Relaxed structures: Sn2ZrTiO6

A uniaxial stress strained Sn2ZrTiO6 along [001]. Positive strain is tensile. Indices refer to the conventional cell of the ordered crystal (Pmm2). On the tetragonal axes of the simpler crystal in which Ti and Zr aren't told apart, [001] is of the type <001>. The atoms and the rest of the lattice relaxed, so that the only stress is the imposed one.

Sn2ZrTiO6 (Pmm2), +1% uniaxial strain along [001], relaxed in PBE:
{"group": "Pmm2", "cell": {"a": 3.946, "b": 7.825, "c": 4.707}, "sites": [["O", "1a", 0, 0, 0.4707], ["O", "1b", 0, 0.5, 0.4669], ["O", "1c", 0.5, 0, 0.956], ["O", "1d", 0.5, 0.5, 0.0075], ["O", "2h", 0.5, 0.2404, 0.4675], ["Sn", "2g", 0, 0.2443, 0.1748], ["Ti", "1c", 0.5, 0, 0.5914], ["Zr", "1d", 0.5, 0.5, 0.6033]]}

Sn2ZrTiO6 (Pmm2), +2% uniaxial strain along [001], relaxed in PBE:
{"group": "Pmm2", "cell": {"a": 3.938, "b": 7.809, "c": 4.754}, "sites": [["O", "1a", 0, 0, 0.4705], ["O", "1b", 0, 0.5, 0.4666], ["O", "1c", 0.5, 0, 0.953], ["O", "1d", 0.5, 0.5, 0.005], ["O", "2h", 0.5, 0.2407, 0.4673], ["Sn", "2g", 0, 0.2445, 0.1768], ["Ti", "1c", 0.5, 0, 0.5921], ["Zr", "1d", 0.5, 0.5, 0.6051]]}

Sn2ZrTiO6 (Pmm2), +3% uniaxial strain along [001], relaxed in PBE:
{"group": "Pmm2", "cell": {"a": 3.929, "b": 7.794, "c": 4.8}, "sites": [["O", "1a", 0, 0, 0.4704], ["O", "1b", 0, 0.5, 0.4664], ["O", "1c", 0.5, 0, 0.9499], ["O", "1d", 0.5, 0.5, 0.0024], ["O", "2h", 0.5, 0.2409, 0.4671], ["Sn", "2g", 0, 0.2447, 0.1788], ["Ti", "1c", 0.5, 0, 0.5928], ["Zr", "1d", 0.5, 0.5, 0.6069]]}

Sn2ZrTiO6 (Pmm2), +3% uniaxial strain along [001], other dimensions held, relaxed in PBE:
{"group": "Pmm2", "cell": {"a": 3.955, "b": 7.842, "c": 4.8}, "sites": [["O", "1a", 0, 0, 0.4701], ["O", "1b", 0, 0.5, 0.4675], ["O", "1c", 0.5, 0, 0.948], ["O", "1d", 0.5, 0.5, 0.9999], ["O", "2h", 0.5, 0.2407, 0.4675], ["Sn", "2g", 0, 0.2446, 0.1816], ["Ti", "1c", 0.5, 0, 0.5916], ["Zr", "1d", 0.5, 0.5, 0.6051]]}
